Relaxed structures: MgGa2GeN4

One point defect at a time was put into MgGa2GeN4: Mg vacancy; Ge-on-Ga antisite (site 1 of 2); Ge vacancy. The perfect cell has 40 atoms. Its lattice was held, and the atoms relaxed.

A neutral Mg vacancy in MgGa2GeN4 (I-4), 40-atom cell, spin-polarized, relaxed in PBEsol:
{"group": "I-4", "cell": {"a": 10.071, "c": 9.098}, "sites": [["Ga", "2a", 0, 0, 0], ["Ga", "2d", 0, 0.5, 0.75], ["Ga", "8g", 0.0983, 0.1996, 0.2501], ["Ga", "8g", 0.0984, 0.704, 0.4978], ["Ge", "2c", 0, 0.5, 0.25], ["Ge", "8g", 0.1017, 0.1989, 0.7502], ["Mg", "8g", 0.0993, 0.6993, 0.9989], ["N", "8g", 0.0428, 0.3529, 0.3679], ["N", "8g", 0.0495, 0.8364, 0.6389], ["N", "8g", 0.053, 0.8568, 0.1304], ["N", "8g", 0.0604, 0.3481, 0.8682], ["N", "8g", 0.2424, 0.7527, 0.3684]]}

A neutral Ge-on-Ga antisite (site 1 of 2) in MgGa2GeN4 (I-4), 40-atom cell, relaxed in PBEsol:
{"group": "I-4", "cell": {"a": 10.071, "c": 9.098}, "sites": [["Ga", "2a", 0, 0, 0], ["Ga", "8g", 0.0987, 0.7007, 0.4989], ["Ga", "8g", 0.0996, 0.1999, 0.2498], ["Ge", "2c", 0, 0.5, 0.25], ["Ge", "2d", 0, 0.5, 0.75], ["Ge", "8g", 0.1002, 0.1994, 0.7479], ["Mg", "2b", 0, 0, 0.5], ["Mg", "8g", 0.1006, 0.7003, 0.0013], ["N", "8g", 0.0427, 0.3529, 0.368], ["N", "8g", 0.0475, 0.8423, 0.6313], ["N", "8g", 0.0541, 0.8579, 0.1314], ["N", "8g", 0.0558, 0.3518, 0.8655], ["N", "8g", 0.243, 0.7522, 0.3693]]}

A neutral Ge vacancy in MgGa2GeN4 (I-4), 40-atom cell, spin-polarized, relaxed in PBEsol:
{"group": "I-4", "cell": {"a": 10.071, "c": 9.098}, "sites": [["Ga", "2b", 0, 0, 0.5], ["Ga", "2c", 0, 0.5, 0.25], ["Ga", "8g", 0.0987, 0.1941, 0.7474], ["Ga", "8g", 0.1021, 0.7047, 0.0031], ["Ge", "8g", 0.1037, 0.2013, 0.2504], ["Mg", "2a", 0, 0, 0], ["Mg", "8g", 0.0942, 0.7002, 0.4995], ["N", "8g", 0.0423, 0.844, 0.1355], ["N", "8g", 0.0512, 0.3237, 0.8885], ["N", "8g", 0.0544, 0.8579, 0.6298], ["N", "8g", 0.0609, 0.3483, 0.3673], ["N", "8g", 0.2445, 0.7508, 0.8694]]}
